Relaxed structures: Cd5Cu

The crystal structure of Cd5Cu was changed from P4/mmm to Pmmm or Cmmm. The composition was held, and the atoms and the lattice relaxed within each structure's symmetry.

Cd5Cu (Pmmm), relaxed in PBEsol (VASP):
{"group": "Pmmm", "cell": {"a": 2.971, "b": 3.351, "c": 11.574}, "sites": [["Cd", "1h", 0.5, 0.5, 0.5], ["Cd", "2q", 0, 0, 0.3174], ["Cd", "2t", 0.5, 0.5, 0.1358], ["Cu", "1a", 0, 0, 0]]}

Cd5Cu (Cmmm), relaxed in PBEsol (VASP):
{"group": "Cmmm", "cell": {"a": 4.244, "b": 12.575, "c": 4.269}, "sites": [["Cd", "2c", 0, 0.5, 0.5], ["Cd", "4i", 0, 0.34, 0], ["Cd", "4j", 0, 0.1597, 0.5], ["Cu", "2a", 0, 0, 0]]}
